Relaxed structures: HgTe

A uniaxial stress strained HgTe along [001]. Positive strain is tensile. The atoms and the rest of the lattice relaxed, so that the only stress is the imposed one.

HgTe (F-43m), +0.8% uniaxial strain along [001], relaxed in PBEsol (VASP):
{"group": "I-4m2", "cell": {"a": 4.594, "c": 6.57}, "sites": [["Hg", "2a", 0, 0, 0], ["Te", "2d", 0, 0.5, 0.75]]}

HgTe (F-43m), +1.6% uniaxial strain along [001], relaxed in PBEsol (VASP):
{"group": "I-4m2", "cell": {"a": 4.579, "c": 6.622}, "sites": [["Hg", "2a", 0, 0, 0], ["Te", "2d", 0, 0.5, 0.75]]}

HgTe (F-43m), +2.4% uniaxial strain along [001], relaxed in PBEsol (VASP):
{"group": "I-4m2", "cell": {"a": 4.564, "c": 6.675}, "sites": [["Hg", "2a", 0, 0, 0], ["Te", "2d", 0, 0.5, 0.75]]}

HgTe (F-43m), +2.4% uniaxial strain along [001], other dimensions held, relaxed in PBEsol (VASP):
{"group": "I-4m2", "cell": {"a": 4.609, "c": 6.675}, "sites": [["Hg", "2a", 0, 0, 0], ["Te", "2d", 0, 0.5, 0.75]]}
